Relaxed structures: La2CN2O2

In La2CN2O2, every La atom was replaced by Gd or Dy. Each began in the structure of La2CN2O2, and the atoms and the lattice relaxed within its symmetry.

La2CN2O2 (P-3m1), relaxed in PBEsol (our DFT code):
{"group": "P-3m1", "cell": {"a": 3.968, "c": 8.322}, "sites": [["C", "1a", 0, 0, 0], ["La", "2d", "1/3", "2/3", 0.3175], ["N", "2c", 0, 0, 0.1484], ["O", "2d", "1/3", "2/3", 0.6032]]}

Dy2CN2O2 (P-3m1), spin-polarized, relaxed in PBEsol (our DFT code):
{"group": "P-3m1", "cell": {"a": 3.693, "c": 8.105}, "sites": [["C", "1a", 0, 0, 0], ["Dy", "2d", "1/3", "2/3", 0.3231], ["N", "2c", 0, 0, 0.1521], ["O", "2d", "1/3", "2/3", 0.6021]]}

Dy2CN2O2 (P-3m1), spin-polarized, relaxed in r2SCAN (VASP):
{"group": "P-3m1", "cell": {"a": 3.717, "c": 8.19}, "sites": [["C", "1a", 0, 0, 0], ["Dy", "2d", "1/3", "2/3", 0.3224], ["N", "2c", 0, 0, 0.1502], ["O", "2d", "1/3", "2/3", 0.6026]]}

Dy2CN2O2 (P-3m1), held on the lattice of La2CN2O2, spin-polarized, relaxed in PBEsol (our DFT code):
{"group": "P-3m1", "cell": {"a": 3.968, "c": 8.322}, "sites": [["C", "1a", 0, 0, 0], ["Dy", "2d", "1/3", "2/3", 0.3301], ["N", "2c", 0, 0, 0.1496], ["O", "2d", "1/3", "2/3", 0.5994]]}

Dy2CN2O2 (P-3m1), held on the lattice of La2CN2O2, spin-polarized, relaxed in r2SCAN (VASP):
{"group": "P-3m1", "cell": {"a": 3.993, "c": 8.405}, "sites": [["C", "1a", 0, 0, 0], ["Dy", "2d", "1/3", "2/3", 0.328], ["N", "2c", 0, 0, 0.1479], ["O", "2d", "1/3", "2/3", 0.6014]]}
